Relaxed structures: YLuO3

Films of YLuO3 with (0001) faces were cut to different thicknesses. Each has the bulk's composition, and bare surfaces. The in-plane lattice was held at the bulk's, and all atoms relaxed.

YLuO3 (R-3), relaxed in PBEsol:
{"group": "R-3", "cell": {"a": 5.681, "c": 14.858}, "sites": [["Lu", "6c", 0, 0, 0.1435], ["O", "18f", 0.0066, 0.2961, 0.7507], ["Y", "6c", 0, 0, 0.3598]]}

The (0001) surface of YLuO3 (R-3), 5.0 Å film, relaxed in HSE06:
10
Lattice="5.7063 0 0 -2.8531 4.9418 0 0 0 17.1673" pbc="T T F"
Y 2.853 1.647 6.752
O 0.896 1.647 7.385
O -1.875 3.342 7.385
O 0.978 4.894 7.385
Lu 0 0 8.584
Lu 0 3.295 8.584
O -0.896 1.647 9.782
O 1.875 3.342 9.782
O -0.978 4.894 9.782
Y 2.853 1.647 10.416

The (0001) surface of YLuO3 (R-3), 5.0 Å film, relaxed in PBEsol:
10
Lattice="5.6809 0 0 -2.8404 4.9198 0 0 0 17.1673" pbc="T T F"
Y 2.84 1.64 6.758
O 0.883 1.64 7.391
O -1.862 3.335 7.391
O 0.979 4.865 7.391
Lu 0 0 8.584
Lu 0 3.28 8.584
O -0.883 1.64 9.777
O 1.862 3.335 9.777
O -0.979 4.865 9.777
Y 2.84 1.64 10.41

The (0001) surface of YLuO3 (R-3), 5.0 Å film, relaxed in r2SCAN:
10
Lattice="5.7054 0 0 -2.8527 4.9411 0 0 0 17.1673" pbc="T T F"
Y 2.853 1.647 6.747
O 0.888 1.647 7.389
O -1.871 3.348 7.389
O 0.982 4.887 7.389
Lu 0 0 8.584
Lu 0 3.294 8.584
O -0.888 1.647 9.779
O 1.871 3.348 9.779
O -0.982 4.887 9.779
Y 2.853 1.647 10.421

The (0001) surface of YLuO3 (R-3), 9.9 Å film, relaxed in HSE06:
20
Lattice="5.7063 0 0 -2.8531 4.9418 0 0 0 22.1203" pbc="T T F"
Y 2.853 1.647 6.806
O 0.864 1.731 7.324
O -1.787 3.328 7.324
O 0.922 4.825 7.324
Lu 0 0 8.268
Lu 0 3.295 8.709
O -0.842 1.491 9.768
O 1.983 3.467 9.768
O -1.141 4.926 9.768
Y 2.853 1.647 10.7
Y 0 0 11.42
O 3.695 0.156 12.353
O 1.141 1.663 12.353
O 3.723 3.122 12.353
Lu 0 3.295 13.412
Lu 2.853 1.647 13.852
O -0.922 1.764 14.797
O 1.787 3.261 14.797
O -0.864 4.858 14.797
Y 0 0 15.314

The (0001) surface of YLuO3 (R-3), 9.9 Å film, relaxed in PBEsol:
20
Lattice="5.6809 0 0 -2.8404 4.9198 0 0 0 22.1203" pbc="T T F"
Y 2.84 1.64 6.847
O 0.847 1.728 7.35
O -1.767 3.322 7.35
O 0.92 4.789 7.35
Lu 0 0 8.282
Lu 0 3.28 8.732
O -0.832 1.485 9.778
O 1.97 3.457 9.778
O -1.138 4.897 9.778
Y 2.84 1.64 10.698
Y 0 0 11.423
O 3.672 0.155 12.342
O 1.138 1.662 12.342
O 3.711 3.103 12.342
Lu 0 3.28 13.388
Lu 2.84 1.64 13.838
O -0.92 1.771 14.771
O 1.767 3.237 14.771
O -0.847 4.831 14.771
Y 0 0 15.274

The (0001) surface of YLuO3 (R-3), 9.9 Å film, relaxed in r2SCAN:
20
Lattice="5.7054 0 0 -2.8527 4.9411 0 0 0 22.1203" pbc="T T F"
Y 2.853 1.647 6.813
O 0.853 1.731 7.329
O -1.78 3.337 7.329
O 0.928 4.814 7.329
Lu 0 0 8.269
Lu 0 3.294 8.711
O -0.837 1.495 9.765
O 1.976 3.469 9.765
O -1.14 4.918 9.765
Y 2.853 1.647 10.696
Y 0 0 11.424
O 3.69 0.152 12.355
O 1.14 1.67 12.355
O 3.729 3.119 12.355
Lu 0 3.294 13.41
Lu 2.853 1.647 13.851
O -0.928 1.774 14.792
O 1.78 3.251 14.792
O -0.853 4.857 14.792
Y 0 0 15.308

The (0001) surface of YLuO3 (R-3), 14.9 Å film, relaxed in HSE06:
30
Lattice="5.7063 0 0 -2.8531 4.9418 0 0 0 27.0733" pbc="T T F"
Y 2.853 1.647 6.764
O 0.874 1.725 7.311
O -1.796 3.322 7.311
O 0.922 4.836 7.311
Lu 0 0 8.27
Lu 0 3.295 8.688
O -0.819 1.5 9.766
O 1.963 3.483 9.766
O -1.145 4.901 9.766
Y 2.853 1.647 10.675
Y 0 0 11.428
O 3.683 0.194 12.31
O 1.18 1.655 12.31
O 3.697 3.093 12.31
Lu 0 3.295 13.173
Lu 2.853 1.647 13.9
O -0.844 1.849 14.763
O 1.674 3.287 14.763
O -0.83 4.748 14.763
Y 0 0 15.646
Y 0 3.295 16.399
O 3.998 0.041 17.308
O 0.89 1.459 17.308
O 3.672 3.442 17.308
Lu 2.853 1.647 18.385
Lu 0 0 18.803
O 1.931 0.106 19.762
O 4.649 1.619 19.762
O 1.979 3.216 19.762
Y 0 3.295 20.309

The (0001) surface of YLuO3 (R-3), 14.9 Å film, relaxed in PBEsol:
30
Lattice="5.6809 0 0 -2.8404 4.9198 0 0 0 27.0733" pbc="T T F"
Y 2.84 1.64 6.816
O 0.86 1.722 7.363
O -1.779 3.314 7.363
O 0.919 4.804 7.363
Lu 0 0 8.311
Lu 0 3.28 8.738
O -0.804 1.495 9.803
O 1.948 3.476 9.803
O -1.144 4.869 9.803
Y 2.84 1.64 10.689
Y 0 0 11.458
O 3.659 0.194 12.322
O 1.179 1.654 12.322
O 3.683 3.071 12.322
Lu 0 3.28 13.17
Lu 2.84 1.64 13.903
O -0.843 1.848 14.751
O 1.661 3.266 14.751
O -0.818 4.726 14.751
Y 0 0 15.615
Y 0 3.28 16.384
O 3.984 0.051 17.271
O 0.893 1.444 17.271
O 3.645 3.425 17.271
Lu 2.84 1.64 18.335
Lu 0 0 18.762
O 1.922 0.116 19.71
O 4.62 1.606 19.71
O 1.98 3.198 19.71
Y 0 3.28 20.258

The (0001) surface of YLuO3 (R-3), 14.9 Å film, relaxed in r2SCAN:
30
Lattice="5.7054 0 0 -2.8527 4.9411 0 0 0 27.0733" pbc="T T F"
Y 2.853 1.647 6.768
O 0.865 1.725 7.321
O -1.791 3.33 7.321
O 0.926 4.827 7.321
Lu 0 0 8.277
Lu 0 3.294 8.696
O -0.811 1.504 9.769
O 1.956 3.487 9.769
O -1.144 4.891 9.769
Y 2.853 1.647 10.67
Y 0 0 11.439
O 3.675 0.19 12.315
O 1.18 1.664 12.315
O 3.704 3.088 12.315
Lu 0 3.294 13.174
Lu 2.853 1.647 13.899
O -0.851 1.853 14.759
O 1.673 3.278 14.759
O -0.822 4.751 14.759
Y 0 0 15.634
Y 0 3.294 16.403
O 3.997 0.05 17.305
O 0.897 1.455 17.305
O 3.664 3.437 17.305
Lu 2.853 1.647 18.377
Lu 0 0 18.796
O 1.926 0.114 19.752
O 4.644 1.611 19.752
O 1.988 3.216 19.752
Y 0 3.294 20.305

The (0001) surface of YLuO3 (R-3), 19.8 Å film, relaxed in HSE06:
40
Lattice="5.7063 0 0 -2.8531 4.9418 0 0 0 32.0263" pbc="T T F"
Y 2.853 1.647 6.742
O 0.873 1.726 7.287
O -1.795 3.323 7.287
O 0.922 4.835 7.287
Lu 0 0 8.245
Lu 0 3.295 8.665
O -0.821 1.499 9.741
O 1.965 3.481 9.741
O -1.144 4.903 9.741
Y 2.853 1.647 10.651
Y 0 0 11.402
O 3.684 0.191 12.288
O 1.176 1.656 12.288
O 3.699 3.095 12.288
Lu 0 3.295 13.167
Lu 2.853 1.647 13.87
O -0.859 1.86 14.756
O 1.672 3.268 14.756
O -0.813 4.756 14.756
Y 0 0 15.628
Y 0 3.295 16.398
O 4.034 0.026 17.271
O 0.859 1.435 17.271
O 3.666 3.481 17.271
Lu 2.853 1.647 18.157
Lu 0 0 18.859
O 2.007 0.199 19.738
O 4.53 1.639 19.738
O 2.022 3.104 19.738
Y 0 3.295 20.624
Y 2.853 1.647 21.375
O 0.821 1.795 22.285
O -1.709 3.333 22.285
O 0.888 4.755 22.285
Lu 0 0 23.361
Lu 0 3.295 23.781
O -0.873 1.569 24.739
O 1.931 3.401 24.739
O -1.058 4.913 24.739
Y 2.853 1.647 25.284

The (0001) surface of YLuO3 (R-3), 19.8 Å film, relaxed in PBEsol:
40
Lattice="5.6809 0 0 -2.8404 4.9198 0 0 0 32.0263" pbc="T T F"
Y 2.84 1.64 6.813
O 0.861 1.723 7.363
O -1.779 3.313 7.363
O 0.918 4.804 7.363
Lu 0 0 8.311
Lu 0 3.28 8.74
O -0.805 1.494 9.802
O 1.949 3.475 9.802
O -1.144 4.87 9.802
Y 2.84 1.64 10.689
Y 0 0 11.457
O 3.659 0.19 12.324
O 1.176 1.656 12.324
O 3.686 3.074 12.324
Lu 0 3.28 13.187
Lu 2.84 1.64 13.896
O -0.858 1.859 14.767
O 1.66 3.247 14.767
O -0.802 4.734 14.767
Y 0 0 15.619
Y 0 3.28 16.407
O 4.021 0.033 17.26
O 0.858 1.421 17.26
O 3.642 3.466 17.26
Lu 2.84 1.64 18.13
Lu 0 0 18.839
O 1.995 0.206 19.702
O 4.505 1.624 19.702
O 2.022 3.089 19.702
Y 0 3.28 20.569
Y 2.84 1.64 21.337
O 0.805 1.785 22.224
O -1.697 3.33 22.224
O 0.892 4.724 22.224
Lu 0 0 23.286
Lu 0 3.28 23.716
O -0.861 1.557 24.663
O 1.922 3.396 24.663
O -1.061 4.887 24.663
Y 2.84 1.64 25.213

The (0001) surface of YLuO3 (R-3), 19.8 Å film, relaxed in r2SCAN:
40
Lattice="5.7054 0 0 -2.8527 4.9411 0 0 0 32.0263" pbc="T T F"
Y 2.853 1.647 6.749
O 0.864 1.726 7.302
O -1.79 3.33 7.302
O 0.926 4.827 7.302
Lu 0 0 8.257
Lu 0 3.294 8.677
O -0.813 1.503 9.748
O 1.957 3.485 9.748
O -1.144 4.893 9.748
Y 2.853 1.647 10.651
Y 0 0 11.418
O 3.676 0.186 12.298
O 1.176 1.664 12.298
O 3.706 3.091 12.298
Lu 0 3.294 13.172
Lu 2.853 1.647 13.873
O -0.866 1.864 14.755
O 1.671 3.259 14.755
O -0.805 4.759 14.755
Y 0 0 15.618
Y 0 3.294 16.408
O 4.034 0.035 17.271
O 0.866 1.43 17.271
O 3.658 3.476 17.271
Lu 2.853 1.647 18.153
Lu 0 0 18.854
O 2 0.203 19.729
O 4.53 1.63 19.729
O 2.029 3.108 19.729
Y 0 3.294 20.608
Y 2.853 1.647 21.375
O 0.813 1.791 22.278
O -1.709 3.342 22.278
O 0.896 4.75 22.278
Lu 0 0 23.349
Lu 0 3.294 23.769
O -0.864 1.568 24.724
O 1.926 3.409 24.724
O -1.062 4.905 24.724
Y 2.853 1.647 25.277
